Computed properties of Li2PbO2 (P212121)

Li2PbO2 was derived from Na2SnO2 (P212121) by replacing Sn by Pb, then replacing Na by Li.

Method
Our DFT code relaxed the cell in PBEsol, with our DFT code's soft PAW datasets, plane waves to 420 eV, Gaussian smearing of 0.02 eV. That geometry also served for the hybrid HSE06@PBE (GPAW). A copy was also relaxed with the machine-learned potential MACE-MPA-0.

Computing times, on virtual CPUs of a shared Intel Xeon (Granite Rapids) server
Method | k-points | One run
PBEsol (our DFT code) | 5×3×2 | 66 s on 1 CPU
r2SCAN (our DFT code) | 5×3×2 | 59 s on 1 CPU
HSE06@PBE (GPAW) | 3×2×1 | not given
MACE-MPA-0 | n/a | under 1 s on 1 CPU
One run is the wall time to compute the 20-atom cell from scratch, at fixed geometry with those k-points, plus any analysis of its bands, orbitals and charges, which differs between methods.

The HSE06@PBE k-mesh misses a band edge, which was reached by a step of 0.22 eV along the PBEsol bands. Spin-orbit coupling is left out of the properties listed below, though the crystal holds Pb.

Structure
The crystal is orthorhombic (P212121). Its primitive cell in extended XYZ format, in Å:
20
Lattice="5.2679 0 0 0 5.936 0 0 0 8.4967" pbc="T T T"
O 0.232 5.2 4.972
O 0.129 2.213 4.861
O 2.505 3.723 0.612
O 2.402 0.736 0.724
O 2.866 3.704 3.524
O 2.763 0.755 3.636
O 5.139 5.181 7.885
O 5.035 2.232 7.773
Li 4.728 3.76 4.018
Li 5.257 0.77 6.317
Li 2.645 5.166 2.069
Li 3.173 2.176 8.267
Li 2.094 5.144 4.478
Li 2.623 2.198 2.179
Li 0.011 3.738 6.428
Li 0.54 0.792 0.23
Pb 5.053 0.648 3.356
Pb 2.849 5.288 7.604
Pb 2.419 2.32 5.141
Pb 0.215 3.616 0.892

Stability
At 0 K, PBEsol finds no imaginary vibration at the zone centre.

Properties
Property | PBEsol | HSE06@PBE | MACE-MPA-0
Band gap (eV) | 1.94 | 2.89 | n/a
Formation energy (eV/atom) | −1.500 | n/a | −1.582
Volume per atom (Å³) | 13.28 | n/a | 14.30
Bulk modulus (GPa) | 40 | n/a | 29

In PBEsol the gap is nearly direct; the valence edge is mainly O p and Pb s; the conduction edge is mainly Pb p.